Li2MgHgAs2 (P-4m2)

The starting structure is a calculated one, made by putting other elements into a structure from the Materials Project or the Crystallography Open Database and relaxing it with the learned potential PET-OMat.

Method
VASP relaxed the cell in r2SCAN, with PBE PAW potentials (Li_sv, Mg, As, Hg), a 520 eV cutoff, Gaussian smearing of 0.02 eV. That geometry also served for the hybrid HSE06 (VASP). A copy was also relaxed with PBEsol (VASP).

Computing times, on virtual CPUs of a shared Intel Xeon server
Method | k-points | One run
r2SCAN (VASP) | 6×6×5 | not given
r2SCAN (GPAW) | 6×6×5 | 84 s on 2 CPUs
PBEsol (VASP) | 6×6×5 | not given
SCAN (GPAW) | 6×6×5 | 2.5 min on 2 CPUs
HSE06 (VASP) | 4×4×3 | not given
LC-ωPBE (VASP) | 4×4×3 | not given
One run is the wall time to compute the 6-atom cell from scratch, at fixed geometry with those k-points, plus any analysis of its bands, orbitals and charges, which differs between methods.

Spin-orbit coupling is left out of the properties listed below, though the crystal holds Hg.

Properties
Property | Method and value
Band gap (eV) | r2SCAN gives 0.51, HSE06 gives 0.79, PBEsol gives 0.07
Formation energy (eV/atom) | r2SCAN gives −0.643, PBEsol gives −0.530
Volume per atom (Å³) | r2SCAN gives 20.15, PBEsol gives 19.95
Bulk modulus (GPa) | PBEsol gives 50
Harmonic-mean electron mass (m_e) | r2SCAN gives 0.065
Harmonic-mean hole mass (m_e) | r2SCAN gives 0.13

In r2SCAN the gap is direct; the valence edge is mainly As p; the conduction edge is mainly As s and Hg s. LC-ωPBE typically makes a semiconductor's gap 4.5 eV too wide. The hybrid LC-ωPBE in the program VASP disagrees on the band gap, giving 4.96 eV.

Stability
At 0 K, PBEsol finds no imaginary vibration at the zone centre.

Structure
The crystal is tetragonal (P-4m2). Its primitive cell in fractional coordinates:
a, b, c = 4.415, 4.415, 6.203 Å; α, β, γ = 90°, 90°, 90°
Li 0 0 0
Li 0.5 0.5 0.5
Mg 0.5 0.5 0
As 0 0.5 0.238
As 0.5 0 0.762
Hg 0 0 0.5